Relaxed structures: In2SeS

A uniaxial stress strained In2SeS along [010]. Positive strain is tensile. Indices refer to the conventional cell of the ordered crystal (Cm). The atoms and the rest of the lattice relaxed, so that the only stress is the imposed one.

In2SeS (Cm), relaxed in rev-vdW-DF2 (Quantum ESPRESSO) (doubtful: two programs disagree under rev-vdW-DF2):
{"group": "Cm", "cell": {"a": 11.699, "b": 4.06, "c": 4.591, "beta": 110.49}, "sites": [["In", "2a", 0.1159, 0, 0.9793], ["In", "2a", 0.3863, 0.5, 0.0407], ["S", "2a", 0.3419, 0, 0.3406], ["Se", "2a", 0.1559, 0.5, 0.6395]]}

In2SeS (Cm), -2% uniaxial strain along [010], relaxed in r2SCAN+D3(BJ) (VASP) (doubtful: two programs disagree under rev-vdW-DF2):
{"group": "Cm", "cell": {"a": 11.606, "b": 3.944, "c": 4.747, "beta": 110.91}, "sites": [["In", "2a", 0.1141, 0, 0.9713], ["In", "2a", 0.3881, 0.5, 0.0492], ["S", "2a", 0.3396, 0, 0.3331], ["Se", "2a", 0.1582, 0.5, 0.6464]]}

In2SeS (Cm), -2% uniaxial strain along [010], relaxed in rev-vdW-DF2 (Quantum ESPRESSO) (doubtful: two programs disagree under rev-vdW-DF2):
{"group": "Cm", "cell": {"a": 11.698, "b": 3.979, "c": 4.691, "beta": 110.91}, "sites": [["In", "2a", 0.1148, 0, 0.9748], ["In", "2a", 0.3873, 0.5, 0.0445], ["S", "2a", 0.341, 0, 0.34], ["Se", "2a", 0.1569, 0.5, 0.6407]]}

In2SeS (Cm), -1% uniaxial strain along [010], relaxed in r2SCAN+D3(BJ) (VASP) (doubtful: two programs disagree under rev-vdW-DF2):
{"group": "Cm", "cell": {"a": 11.607, "b": 3.984, "c": 4.696, "beta": 110.68}, "sites": [["In", "2a", 0.1147, 0, 0.9731], ["In", "2a", 0.3876, 0.5, 0.0477], ["S", "2a", 0.3399, 0, 0.3333], ["Se", "2a", 0.1578, 0.5, 0.6459]]}

In2SeS (Cm), -1% uniaxial strain along [010], relaxed in rev-vdW-DF2 (Quantum ESPRESSO) (doubtful: two programs disagree under rev-vdW-DF2):
{"group": "Cm", "cell": {"a": 11.697, "b": 4.019, "c": 4.643, "beta": 110.7}, "sites": [["In", "2a", 0.1153, 0, 0.9767], ["In", "2a", 0.3868, 0.5, 0.0428], ["S", "2a", 0.3414, 0, 0.3402], ["Se", "2a", 0.1564, 0.5, 0.6402]]}

In2SeS (Cm), +1% uniaxial strain along [010], relaxed in r2SCAN+D3(BJ) (VASP) (doubtful: two programs disagree under rev-vdW-DF2):
{"group": "Cm", "cell": {"a": 11.608, "b": 4.065, "c": 4.592, "beta": 110.22}, "sites": [["In", "2a", 0.1158, 0, 0.9775], ["In", "2a", 0.3866, 0.5, 0.044], ["S", "2a", 0.3407, 0, 0.3339], ["Se", "2a", 0.1569, 0.5, 0.6447]]}

In2SeS (Cm), +1% uniaxial strain along [010], relaxed in rev-vdW-DF2 (Quantum ESPRESSO) (doubtful: two programs disagree under rev-vdW-DF2):
{"group": "Cm", "cell": {"a": 11.697, "b": 4.1, "c": 4.544, "beta": 110.29}, "sites": [["In", "2a", 0.1165, 0, 0.9815], ["In", "2a", 0.3858, 0.5, 0.0387], ["S", "2a", 0.3423, 0, 0.3407], ["Se", "2a", 0.1554, 0.5, 0.639]]}

In2SeS (Cm), +2% uniaxial strain along [010], relaxed in r2SCAN+D3(BJ) (VASP) (doubtful: two programs disagree under rev-vdW-DF2):
{"group": "Cm", "cell": {"a": 11.606, "b": 4.105, "c": 4.543, "beta": 110.0}, "sites": [["In", "2a", 0.1163, 0, 0.9797], ["In", "2a", 0.3861, 0.5, 0.0421], ["S", "2a", 0.341, 0, 0.3339], ["Se", "2a", 0.1565, 0.5, 0.6443]]}

In2SeS (Cm), +2% uniaxial strain along [010], relaxed in rev-vdW-DF2 (Quantum ESPRESSO) (doubtful: two programs disagree under rev-vdW-DF2):
{"group": "Cm", "cell": {"a": 11.692, "b": 4.141, "c": 4.5, "beta": 110.09}, "sites": [["In", "2a", 0.117, 0, 0.9836], ["In", "2a", 0.3853, 0.5, 0.037], ["S", "2a", 0.3427, 0, 0.3408], ["Se", "2a", 0.155, 0.5, 0.6387]]}

In2SeS (Cm), +2% uniaxial strain along [010], other dimensions held, relaxed in r2SCAN+D3(BJ) (VASP) (doubtful: two programs disagree under rev-vdW-DF2):
{"group": "Cm", "cell": {"a": 11.609, "b": 4.105, "c": 4.642, "beta": 110.44}, "sites": [["In", "2a", 0.1155, 0, 0.974], ["In", "2a", 0.3869, 0.5, 0.0474], ["S", "2a", 0.3405, 0, 0.3301], ["Se", "2a", 0.157, 0.5, 0.6485]]}

In2SeS (Cm), +2% uniaxial strain along [010], other dimensions held, relaxed in rev-vdW-DF2 (Quantum ESPRESSO) (doubtful: two programs disagree under rev-vdW-DF2):
{"group": "Cm", "cell": {"a": 11.698, "b": 4.141, "c": 4.591, "beta": 110.49}, "sites": [["In", "2a", 0.1163, 0, 0.9781], ["In", "2a", 0.3861, 0.5, 0.042], ["S", "2a", 0.3421, 0, 0.3371], ["Se", "2a", 0.1555, 0.5, 0.6427]]}
